Relaxed structures: Ba2NH

In Ba2NH, one N atom in 7 was replaced by C, O or P. All runs used one cell of 28 atoms, in which the atoms and the lattice relaxed.

C substituting for N in Ba2NH (R3m), 1 in 7, spin-polarized, relaxed in r2SCAN (VASP):
{"group": "R3", "cell": {"a": 10.512, "c": 21.009}, "sites": [["Ba", "3a", 0, 0, 0.7138], ["Ba", "3a", 0, 0, 0.9031], ["Ba", "9b", 0.0453, 0.8083, 0.5696], ["Ba", "9b", 0.0499, 0.802, 0.3816], ["Ba", "9b", 0.1367, 0.4201, 0.9028], ["Ba", "9b", 0.1422, 0.4298, 0.7143], ["C", "3a", 0, 0, 0.3095], ["H", "3a", 0, 0, 0.471], ["H", "9b", 0.0455, 0.8113, 0.1406], ["H", "9b", 0.1439, 0.4296, 0.4733], ["N", "9b", 0.0434, 0.8091, 0.9745], ["N", "9b", 0.1429, 0.4323, 0.3074]]}

C substituting for N in Ba2NH (R3m), 1 in 7, spin-polarized, relaxed in PBEsol (VASP):
{"group": "R3", "cell": {"a": 10.355, "c": 20.633}, "sites": [["Ba", "3a", 0, 0, 0.0973], ["Ba", "3a", 0, 0, 0.2847], ["Ba", "9b", 0.046, 0.237, 0.9509], ["Ba", "9b", 0.0499, 0.2463, 0.7641], ["Ba", "9b", 0.1361, 0.7165, 0.2839], ["Ba", "9b", 0.1415, 0.7119, 0.0975], ["C", "3a", 0, 0, 0.6907], ["H", "3a", 0, 0, 0.5301], ["H", "9b", 0.0473, 0.2371, 0.1944], ["H", "9b", 0.1446, 0.7122, 0.5274], ["N", "9b", 0.044, 0.2345, 0.3591], ["N", "9b", 0.1424, 0.7099, 0.6919]]}

O substituting for N in Ba2NH (R3m), 1 in 7, spin-polarized, relaxed in r2SCAN (VASP):
{"group": "R3", "cell": {"a": 10.379, "c": 20.98}, "sites": [["Ba", "3a", 0, 0, 0.429], ["Ba", "3a", 0, 0, 0.6169], ["Ba", "9b", 0.0471, 0.8093, 0.2835], ["Ba", "9b", 0.0474, 0.8089, 0.0956], ["Ba", "9b", 0.1409, 0.4266, 0.6162], ["Ba", "9b", 0.1425, 0.4286, 0.4291], ["H", "3a", 0, 0, 0.1851], ["H", "9b", 0.0465, 0.8063, 0.8543], ["H", "9b", 0.1403, 0.4279, 0.1888], ["N", "9b", 0.0525, 0.8085, 0.6885], ["N", "9b", 0.1416, 0.4236, 0.023], ["O", "3a", 0, 0, 0.0218]]}

O substituting for N in Ba2NH (R3m), 1 in 7, spin-polarized, relaxed in PBEsol (VASP):
{"group": "R3", "cell": {"a": 10.231, "c": 20.623}, "sites": [["Ba", "3a", 0, 0, 0.7161], ["Ba", "3a", 0, 0, 0.9025], ["Ba", "9b", 0.047, 0.8094, 0.569], ["Ba", "9b", 0.0475, 0.8092, 0.3826], ["Ba", "9b", 0.141, 0.4268, 0.9016], ["Ba", "9b", 0.1426, 0.4288, 0.7161], ["H", "3a", 0, 0, 0.47], ["H", "9b", 0.0464, 0.806, 0.1387], ["H", "9b", 0.1405, 0.4279, 0.4733], ["N", "9b", 0.0525, 0.8086, 0.9742], ["N", "9b", 0.1413, 0.4239, 0.3089], ["O", "3a", 0, 0, 0.3077]]}

P substituting for N in Ba2NH (R3m), 1 in 7, relaxed in r2SCAN (VASP):
{"group": "R3", "cell": {"a": 10.619, "c": 21.253}, "sites": [["Ba", "3a", 0, 0, 0.7131], ["Ba", "3a", 0, 0, 0.9044], ["Ba", "9b", 0.0361, 0.8027, 0.5716], ["Ba", "9b", 0.0534, 0.7923, 0.3844], ["Ba", "9b", 0.1196, 0.3978, 0.8993], ["Ba", "9b", 0.1411, 0.4317, 0.713], ["H", "3a", 0, 0, 0.4766], ["H", "9b", 0.0416, 0.8039, 0.1398], ["H", "9b", 0.1501, 0.4317, 0.4726], ["N", "9b", 0.0388, 0.8099, 0.9747], ["N", "9b", 0.1424, 0.4356, 0.3081], ["P", "3a", 0, 0, 0.3051]]}

P substituting for N in Ba2NH (R3m), 1 in 7, relaxed in PBEsol (VASP):
{"group": "R3", "cell": {"a": 10.456, "c": 20.879}, "sites": [["Ba", "3a", 0, 0, 0.0957], ["Ba", "3a", 0, 0, 0.2853], ["Ba", "9b", 0.0431, 0.2352, 0.9519], ["Ba", "9b", 0.0555, 0.271, 0.7679], ["Ba", "9b", 0.127, 0.7199, 0.281], ["Ba", "9b", 0.135, 0.7018, 0.0951], ["H", "3a", 0, 0, 0.5266], ["H", "9b", 0.0507, 0.2341, 0.1954], ["H", "9b", 0.138, 0.708, 0.5277], ["N", "9b", 0.0407, 0.2317, 0.3581], ["N", "9b", 0.1426, 0.7045, 0.6916], ["P", "3a", 0, 0, 0.6963]]}
